Relaxed structures: HfZr3Se6Te2

In HfZr3Se6Te2, one Se atom in 24 (site 2 of 6) was replaced by S, Cl or Sb. All runs used one cell of 48 atoms, in which the atoms and the lattice relaxed.

HfZr3Se6Te2 (P3m1), relaxed in SCAN+rVV10 (VASP):
{"group": "P3m1", "cell": {"a": 3.819, "c": 25.53}, "sites": [["Hf", "1a", 0, 0, 0.2535], ["Se", "1b", "1/3", "2/3", 0.0544], ["Se", "1b", "1/3", "2/3", 0.3109], ["Se", "1b", "1/3", "2/3", 0.5706], ["Se", "1b", "1/3", "2/3", 0.8123], ["Se", "1c", "2/3", "1/3", 0.6905], ["Se", "1c", "2/3", "1/3", 0.9324], ["Te", "1c", "2/3", "1/3", 0.1812], ["Te", "1c", "2/3", "1/3", 0.4376], ["Zr", "1a", 0, 0, 0.5118], ["Zr", "1a", 0, 0, 0.7515], ["Zr", "1a", 0, 0, 0.9932]]}

HfZr3Se6Te2 (P3m1), relaxed in HSE06+D3(BJ) (our DFT code):
{"group": "P3m1", "cell": {"a": 3.755, "c": 24.359}, "sites": [["Hf", "1a", 0, 0, 0.2529], ["Se", "1b", "1/3", "2/3", 0.0585], ["Se", "1b", "1/3", "2/3", 0.3149], ["Se", "1b", "1/3", "2/3", 0.5731], ["Se", "1b", "1/3", "2/3", 0.8156], ["Se", "1c", "2/3", "1/3", 0.6874], ["Se", "1c", "2/3", "1/3", 0.9302], ["Te", "1c", "2/3", "1/3", 0.1769], ["Te", "1c", "2/3", "1/3", 0.4338], ["Zr", "1a", 0, 0, 0.5109], ["Zr", "1a", 0, 0, 0.7515], ["Zr", "1a", 0, 0, 0.9942]]}

S substituting for Se (site 2 of 6) in HfZr3Se6Te2 (P3m1), 1 in 24, relaxed in r2SCAN+D3(BJ) (our DFT code):
{"group": "P3m1", "cell": {"a": 7.64, "c": 25.356}, "sites": [["Hf", "1b", "1/3", "2/3", 0.7463], ["Hf", "3d", 0.3297, 0.1648, 0.7461], ["S", "1a", 0, 0, 0.6951], ["Se", "1a", 0, 0, 0.1873], ["Se", "1a", 0, 0, 0.4292], ["Se", "1a", 0, 0, 0.9449], ["Se", "1c", "2/3", "1/3", 0.0674], ["Se", "1c", "2/3", "1/3", 0.3097], ["Se", "3d", 0, 0.5, 0.945], ["Se", "3d", 0.0007, 0.5003, 0.4295], ["Se", "3d", 0.1666, 0.3333, 0.0674], ["Se", "3d", 0.1667, 0.3334, 0.3097], ["Se", "3d", 0.5, 0, 0.1873], ["Se", "3d", 0.5001, 0.0003, 0.6879], ["Te", "1c", "2/3", "1/3", 0.5627], ["Te", "1c", "2/3", "1/3", 0.8185], ["Te", "3d", 0.1661, 0.3322, 0.563], ["Te", "3d", 0.1671, 0.3342, 0.8194], ["Zr", "1b", "1/3", "2/3", 0.0064], ["Zr", "1b", "1/3", "2/3", 0.2484], ["Zr", "1b", "1/3", "2/3", 0.4889], ["Zr", "3d", 0.3333, 0.1667, 0.2484], ["Zr", "3d", 0.3334, 0.1667, 0.0063], ["Zr", "3d", 0.3334, 0.1667, 0.4883]]}

S substituting for Se (site 2 of 6) in HfZr3Se6Te2 (P3m1), 1 in 24, relaxed in rVV10 (our DFT code):
{"group": "P3m1", "cell": {"a": 7.712, "c": 25.385}, "sites": [["Hf", "1b", "1/3", "2/3", 0.7463], ["Hf", "3d", 0.3294, 0.1647, 0.746], ["S", "1a", 0, 0, 0.6944], ["Se", "1a", 0, 0, 0.1861], ["Se", "1a", 0, 0, 0.4281], ["Se", "1a", 0, 0, 0.9437], ["Se", "1c", "2/3", "1/3", 0.0686], ["Se", "1c", "2/3", "1/3", 0.3109], ["Se", "3d", 0.0008, 0.5004, 0.4283], ["Se", "3d", 0.1666, 0.3333, 0.0686], ["Se", "3d", 0.1667, 0.3334, 0.3108], ["Se", "3d", 0.5, 0, 0.9438], ["Se", "3d", 0.5, 0, 0.1861], ["Se", "3d", 0.5001, 0.0003, 0.6867], ["Te", "1c", "2/3", "1/3", 0.5638], ["Te", "1c", "2/3", "1/3", 0.8198], ["Te", "3d", 0.166, 0.3319, 0.5642], ["Te", "3d", 0.1671, 0.3342, 0.8208], ["Zr", "1b", "1/3", "2/3", 0.0064], ["Zr", "1b", "1/3", "2/3", 0.2483], ["Zr", "1b", "1/3", "2/3", 0.489], ["Zr", "3d", 0.3333, 0.1667, 0.2484], ["Zr", "3d", 0.3334, 0.1667, 0.0064], ["Zr", "3d", 0.3334, 0.1667, 0.4882]]}

S substituting for Se (site 2 of 6) in HfZr3Se6Te2 (P3m1), 1 in 24, relaxed in SCAN+rVV10 (VASP):
{"group": "P3m1", "cell": {"a": 7.632, "c": 25.493}, "sites": [["Hf", "1b", "1/3", "2/3", 0.7456], ["Hf", "3d", 0.3287, 0.1643, 0.7455], ["S", "1a", 0, 0, 0.6954], ["Se", "1a", 0, 0, 0.1877], ["Se", "1a", 0, 0, 0.4292], ["Se", "1a", 0, 0, 0.9453], ["Se", "1c", "2/3", "1/3", 0.0676], ["Se", "1c", "2/3", "1/3", 0.3099], ["Se", "3d", 0, 0.5, 0.9453], ["Se", "3d", 0.0006, 0.5003, 0.4294], ["Se", "3d", 0.1666, 0.3332, 0.0676], ["Se", "3d", 0.1667, 0.3334, 0.3099], ["Se", "3d", 0.5, 0, 0.1877], ["Se", "3d", 0.5003, 0.0005, 0.6884], ["Te", "1c", "2/3", "1/3", 0.5625], ["Te", "1c", "2/3", "1/3", 0.8174], ["Te", "3d", 0.1662, 0.3324, 0.5627], ["Te", "3d", 0.1672, 0.3345, 0.8185], ["Zr", "1b", "1/3", "2/3", 0.0066], ["Zr", "1b", "1/3", "2/3", 0.2487], ["Zr", "1b", "1/3", "2/3", 0.4886], ["Zr", "3d", "1/3", "1/6", 0.2487], ["Zr", "3d", 0.3334, 0.1667, 0.0066], ["Zr", "3d", 0.3334, 0.1667, 0.4882]]}

S substituting for Se (site 2 of 6) in HfZr3Se6Te2 (P3m1), 1 in 24, relaxed in HSE06+D3(BJ) (our DFT code):
{"group": "P3m1", "cell": {"a": 7.505, "c": 24.347}, "sites": [["Hf", "1b", "1/3", "2/3", 0.7465], ["Hf", "3d", 0.3298, 0.1649, 0.7461], ["S", "1a", 0, 0, 0.6916], ["Se", "1a", 0, 0, 0.1843], ["Se", "1a", 0, 0, 0.4268], ["Se", "1a", 0, 0, 0.9411], ["Se", "1c", "2/3", "1/3", 0.0697], ["Se", "1c", "2/3", "1/3", 0.3128], ["Se", "3d", 0.0011, 0.5005, 0.4272], ["Se", "3d", 0.1666, 0.3333, 0.0697], ["Se", "3d", 0.1667, 0.3334, 0.3128], ["Se", "3d", 0.5, 0, 0.9411], ["Se", "3d", 0.5, 0.0001, 0.1843], ["Se", "3d", 0.5001, 0.0002, 0.6844], ["Te", "1c", "2/3", "1/3", 0.5663], ["Te", "1c", "2/3", "1/3", 0.8218], ["Te", "3d", 0.1658, 0.3316, 0.5668], ["Te", "3d", 0.167, 0.334, 0.8227], ["Zr", "1b", "1/3", "2/3", 0.0056], ["Zr", "1b", "1/3", "2/3", 0.2485], ["Zr", "1b", "1/3", "2/3", 0.4901], ["Zr", "3d", 0.3333, 0.1667, 0.2485], ["Zr", "3d", 0.3334, 0.1667, 0.0056], ["Zr", "3d", 0.3334, 0.1667, 0.4891]]}

Cl substituting for Se (site 2 of 6) in HfZr3Se6Te2 (P3m1), 1 in 24, relaxed in r2SCAN+D3(BJ) (our DFT code):
{"group": "P3m1", "cell": {"a": 7.633, "c": 25.38}, "sites": [["Cl", "1a", 0, 0, 0.6925], ["Hf", "1b", "1/3", "2/3", 0.7474], ["Hf", "3d", 0.3428, 0.1714, 0.749], ["Se", "1a", 0, 0, 0.187], ["Se", "1a", 0, 0, 0.4288], ["Se", "1a", 0, 0, 0.9447], ["Se", "1c", "2/3", "1/3", 0.0672], ["Se", "1c", "2/3", "1/3", 0.3094], ["Se", "3d", 0.0001, 0.5, 0.9446], ["Se", "3d", 0.0009, 0.5004, 0.429], ["Se", "3d", 0.1667, 0.3334, 0.3094], ["Se", "3d", 0.1667, 0.3334, 0.0672], ["Se", "3d", 0.5, 0, 0.187], ["Se", "3d", 0.5009, 0.0019, 0.6884], ["Te", "1c", "2/3", "1/3", 0.5622], ["Te", "1c", "2/3", "1/3", 0.8219], ["Te", "3d", 0.1658, 0.3316, 0.8195], ["Te", "3d", 0.1662, 0.3324, 0.5625], ["Zr", "1b", "1/3", "2/3", 0.0062], ["Zr", "1b", "1/3", "2/3", 0.2481], ["Zr", "1b", "1/3", "2/3", 0.4885], ["Zr", "3d", 0.3332, 0.1666, 0.0062], ["Zr", "3d", 0.3333, 0.1667, 0.2481], ["Zr", "3d", 0.3336, 0.1668, 0.4878]]}

Cl substituting for Se (site 2 of 6) in HfZr3Se6Te2 (P3m1), 1 in 24, relaxed in rVV10 (our DFT code):
{"group": "P3m1", "cell": {"a": 7.71, "c": 25.395}, "sites": [["Cl", "1a", 0, 0, 0.6915], ["Hf", "1b", "1/3", "2/3", 0.7472], ["Hf", "3d", 0.343, 0.1715, 0.7489], ["Se", "1a", 0, 0, 0.1858], ["Se", "1a", 0, 0, 0.4277], ["Se", "1a", 0, 0, 0.9435], ["Se", "1c", "2/3", "1/3", 0.0684], ["Se", "1c", "2/3", "1/3", 0.3106], ["Se", "3d", 0.0001, 0.5001, 0.9434], ["Se", "3d", 0.001, 0.5005, 0.428], ["Se", "3d", 0.1667, 0.3334, 0.3105], ["Se", "3d", 0.1667, 0.3334, 0.0684], ["Se", "3d", 0.5, 0, 0.1858], ["Se", "3d", 0.5008, 0.0017, 0.687], ["Te", "1c", "2/3", "1/3", 0.5635], ["Te", "1c", "2/3", "1/3", 0.8231], ["Te", "3d", 0.1658, 0.3317, 0.8207], ["Te", "3d", 0.166, 0.3321, 0.5638], ["Zr", "1b", "1/3", "2/3", 0.0063], ["Zr", "1b", "1/3", "2/3", 0.248], ["Zr", "1b", "1/3", "2/3", 0.4887], ["Zr", "3d", 0.3332, 0.1666, 0.0062], ["Zr", "3d", 0.3333, 0.1667, 0.2481], ["Zr", "3d", 0.3336, 0.1668, 0.4878]]}

Cl substituting for Se (site 2 of 6) in HfZr3Se6Te2 (P3m1), 1 in 24, relaxed in SCAN+rVV10 (VASP):
{"group": "P3m1", "cell": {"a": 7.626, "c": 25.511}, "sites": [["Cl", "1a", 0, 0, 0.6932], ["Hf", "1b", "1/3", "2/3", 0.7475], ["Hf", "3d", 0.3431, 0.1716, 0.7489], ["Se", "1a", 0, 0, 0.187], ["Se", "1a", 0, 0, 0.4289], ["Se", "1a", 0, 0, 0.9449], ["Se", "1c", "2/3", "1/3", 0.0671], ["Se", "1c", "2/3", "1/3", 0.3092], ["Se", "3d", 0, 0.5, 0.9448], ["Se", "3d", 0.0007, 0.5004, 0.4291], ["Se", "3d", 0.1667, 0.3334, 0.3091], ["Se", "3d", 0.1667, 0.3335, 0.0672], ["Se", "3d", 0.5, 0, 0.187], ["Se", "3d", 0.5009, 0.0017, 0.6892], ["Te", "1c", "2/3", "1/3", 0.5622], ["Te", "1c", "2/3", "1/3", 0.8212], ["Te", "3d", 0.1657, 0.3314, 0.819], ["Te", "3d", 0.1662, 0.3325, 0.5625], ["Zr", "1b", "1/3", "2/3", 0.0062], ["Zr", "1b", "1/3", "2/3", 0.248], ["Zr", "1b", "1/3", "2/3", 0.4884], ["Zr", "3d", 0.3332, 0.1666, 0.0062], ["Zr", "3d", 0.3333, 0.1667, 0.248], ["Zr", "3d", 0.3335, 0.1668, 0.4879]]}

Cl substituting for Se (site 2 of 6) in HfZr3Se6Te2 (P3m1), 1 in 24, relaxed in HSE06+D3(BJ) (our DFT code):
{"group": "P3m1", "cell": {"a": 7.494, "c": 24.392}, "sites": [["Cl", "1a", 0, 0, 0.6896], ["Hf", "1b", "1/3", "2/3", 0.7475], ["Hf", "3d", 0.3417, 0.1708, 0.7491], ["Se", "1a", 0, 0, 0.1839], ["Se", "1a", 0, 0, 0.4262], ["Se", "1a", 0, 0, 0.941], ["Se", "1c", "2/3", "1/3", 0.0695], ["Se", "1c", "2/3", "1/3", 0.3124], ["Se", "3d", 0.0002, 0.5001, 0.9409], ["Se", "3d", 0.0013, 0.5006, 0.4265], ["Se", "3d", 0.1667, 0.3334, 0.0696], ["Se", "3d", 0.1667, 0.3334, 0.3124], ["Se", "3d", 0.5, 0.0001, 0.1839], ["Se", "3d", 0.5009, 0.0018, 0.685], ["Te", "1c", "2/3", "1/3", 0.5657], ["Te", "1c", "2/3", "1/3", 0.8252], ["Te", "3d", 0.1659, 0.3318, 0.823], ["Te", "3d", 0.166, 0.3319, 0.5661], ["Zr", "1b", "1/3", "2/3", 0.0057], ["Zr", "1b", "1/3", "2/3", 0.2481], ["Zr", "1b", "1/3", "2/3", 0.4895], ["Zr", "3d", 0.3332, 0.1666, 0.0056], ["Zr", "3d", 0.3333, 0.1667, 0.2481], ["Zr", "3d", 0.3337, 0.1668, 0.4884]]}

Sb substituting for Se (site 2 of 6) in HfZr3Se6Te2 (P3m1), 1 in 24, relaxed in r2SCAN+D3(BJ) (our DFT code) (doubtful):
{"group": "P3m1", "cell": {"a": 7.649, "c": 25.356}, "sites": [["Hf", "1b", "1/3", "2/3", 0.7472], ["Hf", "3d", 0.3349, 0.1675, 0.7473], ["Sb", "1a", 0, 0, 0.677], ["Se", "1a", 0, 0, 0.1875], ["Se", "1a", 0, 0, 0.4294], ["Se", "1a", 0, 0, 0.9458], ["Se", "1c", "2/3", "1/3", 0.068], ["Se", "1c", "2/3", "1/3", 0.3097], ["Se", "3d", 0, 0.5, 0.9457], ["Se", "3d", 0, 0.5, 0.1875], ["Se", "3d", 0.0016, 0.5008, 0.689], ["Se", "3d", 0.1666, 0.3333, 0.3097], ["Se", "3d", 0.1667, 0.3334, 0.068], ["Se", "3d", 0.5005, 0.0011, 0.429], ["Te", "1c", "2/3", "1/3", 0.5628], ["Te", "1c", "2/3", "1/3", 0.8209], ["Te", "3d", 0.1665, 0.333, 0.8204], ["Te", "3d", 0.1671, 0.3342, 0.5625], ["Zr", "1b", "1/3", "2/3", 0.0068], ["Zr", "1b", "1/3", "2/3", 0.2485], ["Zr", "1b", "1/3", "2/3", 0.4873], ["Zr", "3d", 0.333, 0.1665, 0.4884], ["Zr", "3d", 0.3333, 0.1666, 0.0069], ["Zr", "3d", 0.3333, 0.1667, 0.2485]]}

Sb substituting for Se (site 2 of 6) in HfZr3Se6Te2 (P3m1), 1 in 24, relaxed in rVV10 (our DFT code):
{"group": "P3m1", "cell": {"a": 7.724, "c": 25.397}, "sites": [["Hf", "1b", "1/3", "2/3", 0.7477], ["Hf", "3d", 0.335, 0.1675, 0.748], ["Sb", "1a", 0, 0, 0.6763], ["Se", "1a", 0, 0, 0.1861], ["Se", "1a", 0, 0, 0.428], ["Se", "1a", 0, 0, 0.9446], ["Se", "1c", "2/3", "1/3", 0.0691], ["Se", "1c", "2/3", "1/3", 0.3106], ["Se", "3d", 0, 0.5, 0.1861], ["Se", "3d", 0.0013, 0.5007, 0.6884], ["Se", "3d", 0.1666, 0.3333, 0.3106], ["Se", "3d", 0.1667, 0.3334, 0.0691], ["Se", "3d", 0.5, 0, 0.9445], ["Se", "3d", 0.5006, 0.0012, 0.4276], ["Te", "1c", "2/3", "1/3", 0.5637], ["Te", "1c", "2/3", "1/3", 0.8227], ["Te", "3d", 0.1665, 0.3329, 0.8223], ["Te", "3d", 0.1673, 0.3347, 0.5633], ["Zr", "1b", "1/3", "2/3", 0.0068], ["Zr", "1b", "1/3", "2/3", 0.2483], ["Zr", "1b", "1/3", "2/3", 0.4866], ["Zr", "3d", 0.3329, 0.1664, 0.488], ["Zr", "3d", 0.3332, 0.1666, 0.007], ["Zr", "3d", 0.3333, 0.1667, 0.2483]]}

Sb substituting for Se (site 2 of 6) in HfZr3Se6Te2 (P3m1), 1 in 24, relaxed in SCAN+rVV10 (VASP):
{"group": "P3m1", "cell": {"a": 7.639, "c": 25.465}, "sites": [["Hf", "1b", "1/3", "2/3", 0.7457], ["Hf", "3d", 0.3353, 0.1676, 0.7458], ["Sb", "1a", 0, 0, 0.6761], ["Se", "1a", 0, 0, 0.1884], ["Se", "1a", 0, 0, 0.43], ["Se", "1a", 0, 0, 0.9457], ["Se", "1c", "2/3", "1/3", 0.0679], ["Se", "1c", "2/3", "1/3", 0.3105], ["Se", "3d", 0, 0.5, 0.9457], ["Se", "3d", 0, 0.5, 0.1884], ["Se", "3d", 0.0017, 0.5008, 0.6883], ["Se", "3d", 0.1667, 0.3333, 0.3105], ["Se", "3d", 0.1667, 0.3334, 0.0679], ["Se", "3d", 0.5004, 0.0007, 0.4297], ["Te", "1c", "2/3", "1/3", 0.5631], ["Te", "1c", "2/3", "1/3", 0.8191], ["Te", "3d", 0.1664, 0.3327, 0.8186], ["Te", "3d", 0.1667, 0.3333, 0.5631], ["Zr", "1b", "1/3", "2/3", 0.0067], ["Zr", "1b", "1/3", "2/3", 0.2494], ["Zr", "1b", "1/3", "2/3", 0.4881], ["Zr", "3d", 0.3329, 0.1664, 0.4888], ["Zr", "3d", 0.3333, 0.1666, 0.0068], ["Zr", "3d", 0.3333, 0.1667, 0.2494]]}

Sb substituting for Se (site 2 of 6) in HfZr3Se6Te2 (P3m1), 1 in 24, relaxed in HSE06+D3(BJ) (our DFT code):
{"group": "P3m1", "cell": {"a": 7.506, "c": 24.363}, "sites": [["Hf", "1b", "1/3", "2/3", 0.747], ["Hf", "3d", 0.3352, 0.1676, 0.7475], ["Sb", "1a", 0, 0, 0.6735], ["Se", "1a", 0, 0, 0.1845], ["Se", "1a", 0, 0, 0.4272], ["Se", "1a", 0, 0, 0.9418], ["Se", "1c", "2/3", "1/3", 0.0702], ["Se", "1c", "2/3", "1/3", 0.3129], ["Se", "3d", 0, 0.5, 0.1846], ["Se", "3d", 0.0001, 0.5, 0.9418], ["Se", "3d", 0.0011, 0.5005, 0.6852], ["Se", "3d", 0.1666, 0.3333, 0.3129], ["Se", "3d", 0.1667, 0.3334, 0.0702], ["Se", "3d", 0.5006, 0.0012, 0.4268], ["Te", "1c", "2/3", "1/3", 0.5667], ["Te", "1c", "2/3", "1/3", 0.8241], ["Te", "3d", 0.1666, 0.3333, 0.8237], ["Te", "3d", 0.1671, 0.3343, 0.5664], ["Zr", "1b", "1/3", "2/3", 0.006], ["Zr", "1b", "1/3", "2/3", 0.2487], ["Zr", "1b", "1/3", "2/3", 0.488], ["Zr", "3d", 0.3328, 0.1664, 0.4895], ["Zr", "3d", 0.3333, 0.1666, 0.0061], ["Zr", "3d", 0.3333, 0.1667, 0.2487]]}
